Relaxed structures: RuNiCu2Al4

In RuNiCu2Al4, one Al atom in 16 (site 1 of 2) was replaced by Si, Zn or Cd. All runs used one cell of 32 atoms, in which the atoms and the lattice relaxed.

RuNiCu2Al4 (Amm2), relaxed in r2SCAN:
{"group": "Amm2", "cell": {"a": 3.026, "b": 5.745, "c": 11.676}, "sites": [["Al", "4d", 0, 0.2421, 0.9977], ["Al", "4d", 0, 0.2457, 0.7522], ["Cu", "2b", 0.5, 0, 0.3746], ["Cu", "2b", 0.5, 0, 0.6234], ["Ni", "2b", 0.5, 0, 0.8749], ["Ru", "2b", 0.5, 0, 0.1274]]}

RuNiCu2Al4 (Amm2), relaxed in PBEsol:
{"group": "Amm2", "cell": {"a": 3.023, "b": 5.733, "c": 11.668}, "sites": [["Al", "4d", 0, 0.2424, 0.0022], ["Al", "4d", 0, 0.2454, 0.2479], ["Cu", "2b", 0.5, 0, 0.3768], ["Cu", "2b", 0.5, 0, 0.6256], ["Ni", "2b", 0.5, 0, 0.125], ["Ru", "2b", 0.5, 0, 0.8725]]}

Si substituting for Al (site 1 of 2) in RuNiCu2Al4 (Amm2), 1 in 16, relaxed in r2SCAN:
32
Lattice="3.0154 -2.8639 -5.8196 -3.0149 2.8827 -5.8285 6.0341 5.7506 -0.0094" pbc="T T T"
Cu 1.506 2.862 -10.182
Ni 4.604 5.852 -10.155
Ni 1.441 0.076 -10.148
Si 0.001 1.432 -8.756
Al 3.07 1.409 -8.767
Al 6.023 4.346 -8.767
Al 3.01 4.357 -8.767
Ru -1.48 2.832 -7.353
Ru 1.478 2.817 -7.357
Cu 1.475 0.025 -7.296
Ru 4.524 2.899 -7.309
Ru 7.545 2.915 -7.306
Cu 4.543 5.775 -7.29
Cu 1.474 5.757 -7.246
Al 3.03 -1.443 -5.835
Al -0.012 1.482 -5.759
Al 3.023 1.471 -5.817
Al 6.046 1.519 -5.776
Al 0.006 4.246 -5.803
Al 3.003 4.275 -5.823
Al 6.029 4.288 -5.791
Al 3.013 7.248 -5.815
Ni 1.532 2.857 -4.386
Ni 4.497 2.883 -4.381
Cu 1.518 5.754 -4.383
Cu 4.502 5.76 -4.373
Cu 1.529 -0.017 -4.343
Al 0.009 1.472 -2.937
Al 3.027 1.477 -2.946
Al 3.018 4.295 -2.941
Al 5.981 4.282 -2.941
Cu 1.56 2.871 -1.428

Si substituting for Al (site 1 of 2) in RuNiCu2Al4 (Amm2), 1 in 16, relaxed in PBEsol:
32
Lattice="3.0119 -2.8595 -5.8185 -3.0112 2.8777 -5.827 6.0272 5.7415 -0.0092" pbc="T T T"
Cu 1.505 2.855 -10.178
Ni 4.602 5.847 -10.153
Ni 1.435 0.077 -10.145
Si 0.001 1.428 -8.751
Al 3.069 1.403 -8.765
Al 6.015 4.338 -8.765
Al 3.004 4.352 -8.766
Ru -1.477 2.824 -7.354
Ru 1.476 2.808 -7.357
Cu 1.471 0.024 -7.297
Ru 4.519 2.895 -7.309
Ru 7.537 2.913 -7.306
Cu 4.538 5.766 -7.288
Cu 1.468 5.748 -7.237
Al 3.028 -1.437 -5.838
Al -0.012 1.476 -5.756
Al 3.021 1.465 -5.818
Al 6.039 1.519 -5.772
Al 0.006 4.236 -5.801
Al 2.999 4.27 -5.824
Al 6.022 4.284 -5.79
Al 3.009 7.236 -5.814
Ni 1.535 2.85 -4.386
Ni 4.488 2.88 -4.384
Cu 1.516 5.744 -4.382
Cu 4.495 5.751 -4.37
Cu 1.529 -0.018 -4.338
Al 0.011 1.471 -2.936
Al 3.025 1.477 -2.944
Al 3.014 4.288 -2.939
Al 5.971 4.273 -2.94
Cu 1.566 2.867 -1.424

Zn substituting for Al (site 1 of 2) in RuNiCu2Al4 (Amm2), 1 in 16, relaxed in r2SCAN:
32
Lattice="3.0251 -2.8753 -5.8466 -3.0254 2.8639 -5.8412 6.0472 5.7356 0.0057" pbc="T T T"
Cu 4.538 2.865 -10.218
Zn 0.002 1.351 -8.827
Al 3.018 1.407 -8.787
Al 3.014 4.316 -8.784
Al 6.048 4.333 -8.796
Cu 1.521 -0.007 -7.282
Cu 4.531 -0.005 -7.282
Ru 1.521 2.873 -7.318
Ru 4.539 2.866 -7.334
Cu 1.511 5.737 -7.279
Cu 4.532 5.735 -7.279
Al 3.027 -1.504 -5.807
Al 0.01 1.472 -5.826
Al 3.024 1.48 -5.813
Al 6.038 1.469 -5.817
Al 0.001 4.258 -5.814
Al 3.021 4.252 -5.815
Al 6.045 4.258 -5.814
Al 3.022 7.218 -5.808
Cu 1.529 -0.008 -4.374
Cu 4.52 -0.007 -4.373
Ni -1.461 2.839 -4.392
Ni 7.509 2.841 -4.393
Ni 1.506 2.866 -4.373
Ni 4.541 2.869 -4.375
Cu 4.532 5.739 -4.372
Al 3.024 1.448 -2.936
Al 0.008 1.45 -2.942
Al 3.021 4.277 -2.943
Al 6.053 4.284 -2.938
Ru 1.506 0.009 -1.474
Ru 4.528 5.74 -1.484

Zn substituting for Al (site 1 of 2) in RuNiCu2Al4 (Amm2), 1 in 16, relaxed in PBEsol:
32
Lattice="3.0242 -2.8671 -5.8416 -3.0243 2.8556 -5.8361 6.0454 5.7196 0.0056" pbc="T T T"
Cu 4.538 2.858 -10.206
Zn 0.002 1.344 -8.819
Al 3.015 1.402 -8.78
Al 3.013 4.306 -8.776
Al 6.046 4.328 -8.788
Cu 1.524 -0.007 -7.273
Cu 4.527 -0.006 -7.274
Ru 1.52 2.864 -7.315
Ru 4.538 2.859 -7.33
Cu 1.511 5.721 -7.272
Cu 4.529 5.719 -7.272
Al 3.026 -1.499 -5.799
Al 0.011 1.464 -5.823
Al 3.024 1.475 -5.808
Al 6.035 1.462 -5.813
Al 0.002 4.249 -5.81
Al 3.02 4.242 -5.81
Al 6.042 4.249 -5.81
Al 3.02 7.195 -5.803
Cu 1.531 -0.009 -4.368
Cu 4.516 -0.008 -4.367
Ni -1.458 2.83 -4.39
Ni 7.504 2.834 -4.391
Ni 1.504 2.858 -4.371
Ni 4.541 2.862 -4.372
Cu 4.529 5.724 -4.366
Al 0.009 1.447 -2.94
Al 3.023 1.444 -2.934
Al 3.02 4.263 -2.941
Al 6.053 4.271 -2.935
Ru 1.507 0.008 -1.475
Ru 4.526 5.725 -1.485

Cd substituting for Al (site 1 of 2) in RuNiCu2Al4 (Amm2), 1 in 16, relaxed in r2SCAN:
32
Lattice="3.0376 -2.9015 -5.8827 -3.0367 2.8764 -5.8701 6.0711 5.7746 0.0117" pbc="T T T"
Cu 4.53 2.876 -10.27
Cd 0.002 1.308 -8.9
Al 3.026 1.413 -8.826
Al 3.035 4.341 -8.817
Al 6.075 4.311 -8.844
Ru 4.556 2.875 -7.374
Cu 4.515 -0.006 -7.315
Ru 1.549 2.93 -7.333
Cu 1.549 5.773 -7.314
Cu 1.589 -0.043 -7.244
Cu 4.49 5.735 -7.241
Al 0.02 1.49 -5.883
Al 6.055 1.462 -5.888
Al 6.07 4.265 -5.853
Al 3.038 -1.537 -5.843
Al 3.039 1.51 -5.83
Al 0.001 4.295 -5.849
Al 3.034 4.267 -5.812
Al 3.031 7.268 -5.82
Ni -1.393 2.803 -4.456
Ni 7.465 2.787 -4.463
Cu 1.483 0.043 -4.44
Cu 4.59 0.049 -4.426
Ni 1.493 2.895 -4.388
Ni 4.582 2.879 -4.393
Cu 4.576 5.774 -4.401
Al 3.032 4.3 -2.955
Al 6.082 4.312 -2.95
Al 0.001 1.462 -2.949
Al 3.032 1.475 -2.945
Ru 1.494 0.042 -1.468
Ru 4.544 5.765 -1.497

Cd substituting for Al (site 1 of 2) in RuNiCu2Al4 (Amm2), 1 in 16, relaxed in PBEsol:
32
Lattice="3.0347 -2.894 -5.8761 -3.0337 2.8692 -5.8637 6.0657 5.7604 0.0115" pbc="T T T"
Cu 4.525 2.87 -10.254
Cd 0.004 1.302 -8.889
Al 3.015 1.408 -8.817
Al 3.034 4.332 -8.806
Al 6.072 4.308 -8.833
Ru 4.552 2.868 -7.369
Cu 4.5 -0.006 -7.304
Ru 1.546 2.926 -7.328
Cu 1.555 5.759 -7.309
Cu 1.593 -0.044 -7.228
Cu 4.485 5.72 -7.229
Al 0.021 1.482 -5.885
Al 6.048 1.453 -5.886
Al 3.035 -1.535 -5.827
Al 3.036 1.51 -5.821
Al 0 4.291 -5.846
Al 3.032 4.259 -5.803
Al 6.065 4.255 -5.849
Al 3.029 7.246 -5.814
Ni -1.389 2.793 -4.455
Ni 7.458 2.777 -4.461
Cu 1.484 0.044 -4.435
Cu 4.583 0.052 -4.419
Ni 1.483 2.89 -4.384
Ni 4.585 2.872 -4.387
Cu 4.574 5.76 -4.395
Al 3.029 4.287 -2.952
Al 0 1.459 -2.946
Al 3.027 1.472 -2.943
Al 6.084 4.3 -2.949
Ru 1.493 0.044 -1.469
Ru 4.541 5.749 -1.498
